Relaxed structures: ZrTi3C2S2

In ZrTi3C2S2, every C atom was replaced by B, N or O. Each began in the structure of ZrTi3C2S2, and the atoms and the lattice relaxed within its symmetry.

ZrTi3C2S2 (P3m1), relaxed in optB88-vdW (VASP):
{"group": "P3m1", "cell": {"a": 3.269, "c": 11.501}, "sites": [["C", "1c", "2/3", "1/3", 0.404], ["C", "1c", "2/3", "1/3", 0.8863], ["S", "1a", 0, 0, 0.6461], ["S", "1b", "1/3", "2/3", 0.1623], ["Ti", "1a", 0, 0, 0.3089], ["Ti", "1b", "1/3", "2/3", 0.4996], ["Ti", "1b", "1/3", "2/3", 0.7928], ["Zr", "1a", 0, 0, 0.9997]]}

ZrTi3C2S2 (P3m1), relaxed in revTPSS (VASP):
{"group": "P3m1", "cell": {"a": 3.249, "c": 11.468}, "sites": [["C", "1c", "2/3", "1/3", 0.4041], ["C", "1c", "2/3", "1/3", 0.8862], ["S", "1a", 0, 0, 0.6461], ["S", "1b", "1/3", "2/3", 0.1626], ["Ti", "1a", 0, 0, 0.3084], ["Ti", "1b", "1/3", "2/3", 0.5001], ["Ti", "1b", "1/3", "2/3", 0.7925], ["Zr", "1a", 0, 0, 0.9998]]}

ZrTi3C2S2 (P3m1), relaxed in r2SCAN-L (VASP):
{"group": "P3m1", "cell": {"a": 3.266, "c": 11.48}, "sites": [["C", "1c", "2/3", "1/3", 0.404], ["C", "1c", "2/3", "1/3", 0.886], ["S", "1a", 0, 0, 0.6461], ["S", "1b", "1/3", "2/3", 0.1623], ["Ti", "1a", 0, 0, 0.309], ["Ti", "1b", "1/3", "2/3", 0.4996], ["Ti", "1b", "1/3", "2/3", 0.7931], ["Zr", "1a", 0, 0, 0.9998]]}

ZrTi3C2S2 (P3m1), relaxed in HSE06 (our DFT code):
{"group": "P3m1", "cell": {"a": 3.239, "c": 11.417}, "sites": [["C", "1c", "2/3", "1/3", 0.4041], ["C", "1c", "2/3", "1/3", 0.8857], ["S", "1a", 0, 0, 0.6461], ["S", "1b", "1/3", "2/3", 0.1627], ["Ti", "1a", 0, 0, 0.3091], ["Ti", "1b", "1/3", "2/3", 0.4994], ["Ti", "1b", "1/3", "2/3", 0.793], ["Zr", "1a", 0, 0, 0.9997]]}

ZrTi3C2S2 (P3m1), relaxed in HSE12s (our DFT code):
{"group": "P3m1", "cell": {"a": 3.233, "c": 11.4}, "sites": [["C", "1c", "2/3", "1/3", 0.4042], ["C", "1c", "2/3", "1/3", 0.8853], ["S", "1a", 0, 0, 0.646], ["S", "1b", "1/3", "2/3", 0.163], ["Ti", "1a", 0, 0, 0.3092], ["Ti", "1b", "1/3", "2/3", 0.4993], ["Ti", "1b", "1/3", "2/3", 0.793], ["Zr", "1a", 0, 0, 0.9997]]}

ZrTi3C2S2 (P3m1), relaxed in LDA (CP2K):
{"group": "P3m1", "cell": {"a": 3.201, "c": 11.281}, "sites": [["C", "1c", "2/3", "1/3", 0.4042], ["C", "1c", "2/3", "1/3", 0.8855], ["S", "1a", 0, 0, 0.6459], ["S", "1b", "1/3", "2/3", 0.1632], ["Ti", "1a", 0, 0, 0.308], ["Ti", "1b", "1/3", "2/3", 0.5006], ["Ti", "1b", "1/3", "2/3", 0.7917], ["Zr", "1a", 0, 0, 0.0006]]}

ZrTi3B2S2 (P3m1), relaxed in PBEsol (our DFT code):
{"group": "P3m1", "cell": {"a": 3.312, "c": 11.501}, "sites": [["B", "1c", "2/3", "1/3", 0.4041], ["B", "1c", "2/3", "1/3", 0.8866], ["S", "1a", 0, 0, 0.6459], ["S", "1b", "1/3", "2/3", 0.1624], ["Ti", "1a", 0, 0, 0.3017], ["Ti", "1b", "1/3", "2/3", 0.507], ["Ti", "1b", "1/3", "2/3", 0.7859], ["Zr", "1a", 0, 0, 0.006]]}

ZrTi3B2S2 (P3m1), relaxed in optB88-vdW (VASP):
{"group": "P3m1", "cell": {"a": 3.352, "c": 11.632}, "sites": [["B", "1c", "2/3", "1/3", 0.4039], ["B", "1c", "2/3", "1/3", 0.887], ["S", "1a", 0, 0, 0.6459], ["S", "1b", "1/3", "2/3", 0.1619], ["Ti", "1a", 0, 0, 0.3028], ["Ti", "1b", "1/3", "2/3", 0.5059], ["Ti", "1b", "1/3", "2/3", 0.7872], ["Zr", "1a", 0, 0, 0.005]]}

ZrTi3B2S2 (P3m1), relaxed in r2SCAN-L (VASP):
{"group": "P3m1", "cell": {"a": 3.35, "c": 11.619}, "sites": [["B", "1c", "2/3", "1/3", 0.4039], ["B", "1c", "2/3", "1/3", 0.8872], ["S", "1a", 0, 0, 0.646], ["S", "1b", "1/3", "2/3", 0.1618], ["Ti", "1a", 0, 0, 0.3032], ["Ti", "1b", "1/3", "2/3", 0.5055], ["Ti", "1b", "1/3", "2/3", 0.7877], ["Zr", "1a", 0, 0, 0.0046]]}

ZrTi3B2S2 (P3m1), relaxed in HSE06 (our DFT code):
{"group": "P3m1", "cell": {"a": 3.328, "c": 11.552}, "sites": [["B", "1c", "2/3", "1/3", 0.404], ["B", "1c", "2/3", "1/3", 0.8867], ["S", "1a", 0, 0, 0.6459], ["S", "1b", "1/3", "2/3", 0.1623], ["Ti", "1a", 0, 0, 0.3029], ["Ti", "1b", "1/3", "2/3", 0.5057], ["Ti", "1b", "1/3", "2/3", 0.7875], ["Zr", "1a", 0, 0, 0.0047]]}

ZrTi3B2S2 (P3m1), relaxed in HSE12s (our DFT code):
{"group": "P3m1", "cell": {"a": 3.324, "c": 11.534}, "sites": [["B", "1c", "2/3", "1/3", 0.404], ["B", "1c", "2/3", "1/3", 0.8865], ["S", "1a", 0, 0, 0.6458], ["S", "1b", "1/3", "2/3", 0.1626], ["Ti", "1a", 0, 0, 0.3031], ["Ti", "1b", "1/3", "2/3", 0.5056], ["Ti", "1b", "1/3", "2/3", 0.7875], ["Zr", "1a", 0, 0, 0.0047]]}

ZrTi3N2S2 (P3m1), relaxed in PBEsol (our DFT code):
{"group": "P3m1", "cell": {"a": 3.205, "c": 11.221}, "sites": [["N", "1c", "2/3", "1/3", 0.404], ["N", "1c", "2/3", "1/3", 0.8844], ["S", "1a", 0, 0, 0.6456], ["S", "1b", "1/3", "2/3", 0.163], ["Ti", "1a", 0, 0, 0.3125], ["Ti", "1b", "1/3", "2/3", 0.4955], ["Ti", "1b", "1/3", "2/3", 0.7959], ["Zr", "1a", 0, 0, 0.9988]]}

ZrTi3N2S2 (P3m1), relaxed in optB88-vdW (VASP):
{"group": "P3m1", "cell": {"a": 3.255, "c": 11.308}, "sites": [["N", "1c", "2/3", "1/3", 0.4039], ["N", "1c", "2/3", "1/3", 0.885], ["S", "1a", 0, 0, 0.6459], ["S", "1b", "1/3", "2/3", 0.1623], ["Ti", "1a", 0, 0, 0.3134], ["Ti", "1b", "1/3", "2/3", 0.4948], ["Ti", "1b", "1/3", "2/3", 0.7964], ["Zr", "1a", 0, 0, 0.9981]]}

ZrTi3N2S2 (P3m1), relaxed in revTPSS (VASP):
{"group": "P3m1", "cell": {"a": 3.236, "c": 11.292}, "sites": [["N", "1c", "2/3", "1/3", 0.4039], ["N", "1c", "2/3", "1/3", 0.8851], ["S", "1a", 0, 0, 0.6459], ["S", "1b", "1/3", "2/3", 0.1627], ["Ti", "1a", 0, 0, 0.3125], ["Ti", "1b", "1/3", "2/3", 0.4954], ["Ti", "1b", "1/3", "2/3", 0.796], ["Zr", "1a", 0, 0, 0.9983]]}

ZrTi3N2S2 (P3m1), relaxed in r2SCAN-L (VASP):
{"group": "P3m1", "cell": {"a": 3.252, "c": 11.279}, "sites": [["N", "1c", "2/3", "1/3", 0.404], ["N", "1c", "2/3", "1/3", 0.884], ["S", "1a", 0, 0, 0.6459], ["S", "1b", "1/3", "2/3", 0.1627], ["Ti", "1a", 0, 0, 0.3134], ["Ti", "1b", "1/3", "2/3", 0.4948], ["Ti", "1b", "1/3", "2/3", 0.7966], ["Zr", "1a", 0, 0, 0.9984]]}

ZrTi3N2S2 (P3m1), relaxed in HSE06 (our DFT code):
{"group": "P3m1", "cell": {"a": 3.223, "c": 11.221}, "sites": [["N", "1c", "2/3", "1/3", 0.404], ["N", "1c", "2/3", "1/3", 0.8843], ["S", "1a", 0, 0, 0.6462], ["S", "1b", "1/3", "2/3", 0.1627], ["Ti", "1a", 0, 0, 0.3141], ["Ti", "1b", "1/3", "2/3", 0.4939], ["Ti", "1b", "1/3", "2/3", 0.7965], ["Zr", "1a", 0, 0, 0.9981]]}

ZrTi3N2S2 (P3m1), relaxed in HSE12s (our DFT code):
{"group": "P3m1", "cell": {"a": 3.215, "c": 11.204}, "sites": [["N", "1c", "2/3", "1/3", 0.4041], ["N", "1c", "2/3", "1/3", 0.8837], ["S", "1a", 0, 0, 0.6462], ["S", "1b", "1/3", "2/3", 0.163], ["Ti", "1a", 0, 0, 0.3142], ["Ti", "1b", "1/3", "2/3", 0.4938], ["Ti", "1b", "1/3", "2/3", 0.7965], ["Zr", "1a", 0, 0, 0.9983]]}

ZrTi3N2S2 (P3m1), relaxed in LDA (CP2K):
{"group": "P3m1", "cell": {"a": 3.182, "c": 11.112}, "sites": [["N", "1c", "2/3", "1/3", 0.4041], ["N", "1c", "2/3", "1/3", 0.8841], ["S", "1a", 0, 0, 0.6456], ["S", "1b", "1/3", "2/3", 0.1634], ["Ti", "1a", 0, 0, 0.3125], ["Ti", "1b", "1/3", "2/3", 0.4957], ["Ti", "1b", "1/3", "2/3", 0.7956], ["Zr", "1a", 0, 0, 0.9989]]}

ZrTi3O2S2 (P3m1), relaxed in PBEsol (our DFT code):
{"group": "P3m1", "cell": {"a": 3.167, "c": 11.46}, "sites": [["O", "1c", "2/3", "1/3", 0.4044], ["O", "1c", "2/3", "1/3", 0.8856], ["S", "1a", 0, 0, 0.643], ["S", "1b", "1/3", "2/3", 0.1671], ["Ti", "1a", 0, 0, 0.3112], ["Ti", "1b", "1/3", "2/3", 0.497], ["Ti", "1b", "1/3", "2/3", 0.7816], ["Zr", "1a", 0, 0, 0.01]]}

ZrTi3O2S2 (P3m1), relaxed in optB88-vdW (VASP):
{"group": "P3m1", "cell": {"a": 3.249, "c": 11.387}, "sites": [["O", "1c", "2/3", "1/3", 0.4047], ["O", "1c", "2/3", "1/3", 0.8839], ["S", "1a", 0, 0, 0.6438], ["S", "1b", "1/3", "2/3", 0.1661], ["Ti", "1a", 0, 0, 0.3138], ["Ti", "1b", "1/3", "2/3", 0.4945], ["Ti", "1b", "1/3", "2/3", 0.7856], ["Zr", "1a", 0, 0, 0.0075]]}

ZrTi3O2S2 (P3m1), relaxed in r2SCAN-L (VASP):
{"group": "P3m1", "cell": {"a": 3.3, "c": 11.086}, "sites": [["O", "1c", "2/3", "1/3", 0.4047], ["O", "1c", "2/3", "1/3", 0.8786], ["S", "1a", 0, 0, 0.6447], ["S", "1b", "1/3", "2/3", 0.1643], ["Ti", "1a", 0, 0, 0.3157], ["Ti", "1b", "1/3", "2/3", 0.4929], ["Ti", "1b", "1/3", "2/3", 0.797], ["Zr", "1a", 0, 0, 0.0018]]}

ZrTi3O2S2 (P3m1), relaxed in HSE06 (our DFT code):
{"group": "P3m1", "cell": {"a": 3.188, "c": 11.457}, "sites": [["O", "1c", "2/3", "1/3", 0.4043], ["O", "1c", "2/3", "1/3", 0.8854], ["S", "1a", 0, 0, 0.6418], ["S", "1b", "1/3", "2/3", 0.1689], ["Ti", "1a", 0, 0, 0.3147], ["Ti", "1b", "1/3", "2/3", 0.4938], ["Ti", "1b", "1/3", "2/3", 0.7793], ["Zr", "1a", 0, 0, 0.0117]]}

ZrTi3O2S2 (P3m1), relaxed in HSE12s (our DFT code):
{"group": "P3m1", "cell": {"a": 3.183, "c": 11.411}, "sites": [["O", "1c", "2/3", "1/3", 0.4044], ["O", "1c", "2/3", "1/3", 0.8848], ["S", "1a", 0, 0, 0.642], ["S", "1b", "1/3", "2/3", 0.1689], ["Ti", "1a", 0, 0, 0.3149], ["Ti", "1b", "1/3", "2/3", 0.4937], ["Ti", "1b", "1/3", "2/3", 0.78], ["Zr", "1a", 0, 0, 0.0111]]}

ZrTi3O2S2 (P3m1), held on the lattice of ZrTi3C2S2, relaxed in r2SCAN (our DFT code):
{"group": "P3m1", "cell": {"a": 3.264, "c": 11.472}, "sites": [["O", "1c", "2/3", "1/3", 0.4049], ["O", "1c", "2/3", "1/3", 0.8827], ["S", "1a", 0, 0, 0.6435], ["S", "1b", "1/3", "2/3", 0.1674], ["Ti", "1a", 0, 0, 0.3152], ["Ti", "1b", "1/3", "2/3", 0.4932], ["Ti", "1b", "1/3", "2/3", 0.7838], ["Zr", "1a", 0, 0, 0.009]]}

ZrTi3O2S2 (P3m1), held on the lattice of ZrTi3C2S2, relaxed in PBEsol (our DFT code):
{"group": "P3m1", "cell": {"a": 3.226, "c": 11.386}, "sites": [["O", "1c", "2/3", "1/3", 0.4046], ["O", "1c", "2/3", "1/3", 0.8848], ["S", "1a", 0, 0, 0.6438], ["S", "1b", "1/3", "2/3", 0.1661], ["Ti", "1a", 0, 0, 0.3127], ["Ti", "1b", "1/3", "2/3", 0.4952], ["Ti", "1b", "1/3", "2/3", 0.7843], ["Zr", "1a", 0, 0, 0.0084]]}

ZrTi3O2S2 (P3m1), held on the lattice of ZrTi3C2S2, relaxed in optB88-vdW (VASP):
{"group": "P3m1", "cell": {"a": 3.269, "c": 11.501}, "sites": [["O", "1c", "2/3", "1/3", 0.4047], ["O", "1c", "2/3", "1/3", 0.884], ["S", "1a", 0, 0, 0.6437], ["S", "1b", "1/3", "2/3", 0.1662], ["Ti", "1a", 0, 0, 0.3143], ["Ti", "1b", "1/3", "2/3", 0.4939], ["Ti", "1b", "1/3", "2/3", 0.7852], ["Zr", "1a", 0, 0, 0.0078]]}

ZrTi3O2S2 (P3m1), held on the lattice of ZrTi3C2S2, relaxed in r2SCAN-L (VASP):
{"group": "P3m1", "cell": {"a": 3.266, "c": 11.48}, "sites": [["O", "1c", "2/3", "1/3", 0.405], ["O", "1c", "2/3", "1/3", 0.8814], ["S", "1a", 0, 0, 0.6437], ["S", "1b", "1/3", "2/3", 0.1674], ["Ti", "1a", 0, 0, 0.3149], ["Ti", "1b", "1/3", "2/3", 0.4935], ["Ti", "1b", "1/3", "2/3", 0.786], ["Zr", "1a", 0, 0, 0.0078]]}

ZrTi3O2S2 (P3m1), held on the lattice of ZrTi3C2S2, relaxed in HSE06 (our DFT code):
{"group": "P3m1", "cell": {"a": 3.24, "c": 11.415}, "sites": [["O", "1c", "2/3", "1/3", 0.4045], ["O", "1c", "2/3", "1/3", 0.8849], ["S", "1a", 0, 0, 0.6427], ["S", "1b", "1/3", "2/3", 0.1677], ["Ti", "1a", 0, 0, 0.3159], ["Ti", "1b", "1/3", "2/3", 0.4921], ["Ti", "1b", "1/3", "2/3", 0.7818], ["Zr", "1a", 0, 0, 0.0102]]}

ZrTi3O2S2 (P3m1), held on the lattice of ZrTi3C2S2, relaxed in HSE12s (our DFT code):
{"group": "P3m1", "cell": {"a": 3.234, "c": 11.397}, "sites": [["O", "1c", "2/3", "1/3", 0.4045], ["O", "1c", "2/3", "1/3", 0.8842], ["S", "1a", 0, 0, 0.6428], ["S", "1b", "1/3", "2/3", 0.1679], ["Ti", "1a", 0, 0, 0.3164], ["Ti", "1b", "1/3", "2/3", 0.492], ["Ti", "1b", "1/3", "2/3", 0.7823], ["Zr", "1a", 0, 0, 0.0097]]}
